Relaxed structures: AuCoS2

In AuCoS2, every Co atom was replaced by Mn or Ni. Each began in the structure of AuCoS2, and the atoms and the lattice relaxed within its symmetry.

AuMnS2 (C2/c), held on the lattice of AuCoS2, spin-polarized, relaxed in PBEsol (VASP):
{"group": "C2/c", "cell": {"a": 13.82, "b": 3.32, "c": 5.804, "beta": 105.92}, "sites": [["Au", "4a", 0, 0, 0], ["Mn", "4c", 0.25, 0.25, 0], ["S", "8f", 0.1597, 0.245, 0.6108]]}
